Computed properties of Y2Ti2O3S3 (P-4m2)

This crystal was modelled from Y2Ni2O3S3 (P-4m2; itself made from LaAlO3 by substitution) by replacing Ni by Fe, then replacing Fe by Ti.

The geometry is from PBEsol (VASP, 520 eV cutoff) under symmetry constraints. Values from the machine-learned potential MACE-MPA-0 follow a separate relaxation.

Computing times, on virtual CPUs of a shared server
Method | k-points | One run
PBEsol (VASP) | 9×9×3 | 3.2 min on 4 CPUs
MACE-MPA-0 | n/a | under 1 s on 1 CPU
One run is the wall time to compute the 10-atom cell from scratch, at fixed geometry with those k-points, plus any analysis of its bands, orbitals and charges, which differs between methods.

A machine-learned potential finds that this structure, once disturbed, distorts and gains at least 86 meV per atom. The density of states is a broadened average over interpolated bands, and can be 20% or more from the value at the Fermi level itself. The formation energy's elemental references include the S8 molecule. The spins were started parallel, and another order may lie lower.

Method | Formation energy (eV/atom) | Spin moment per atom (μB) | Volume per atom (Å³) | Density of states at E_F (states/eV per atom)
PBEsol | −2.274 | 0.08 | 16.58 | 0.56
MACE-MPA-0 | n/a | n/a | 17.76 | n/a

It has no band gap in PBEsol, and the states at the Fermi level are mainly Ti d.

At 0 K, MACE-MPA-0 finds it unstable, with imaginary vibration at the zone centre (down to 101i cm⁻¹).

Tetragonal, P-4m2 (No. 115), with a = 3.670 Å, c = 12.305 Å
O 2g (1/2, 0, 0.1323), 1a (0, 0, 0)
S 2g (0, 1/2, 0.2906), 1d (0, 0, 1/2)
Ti 2e (0, 0, 0.1719)
Y 1b (1/2, 1/2, 0), 1c (1/2, 1/2, 1/2)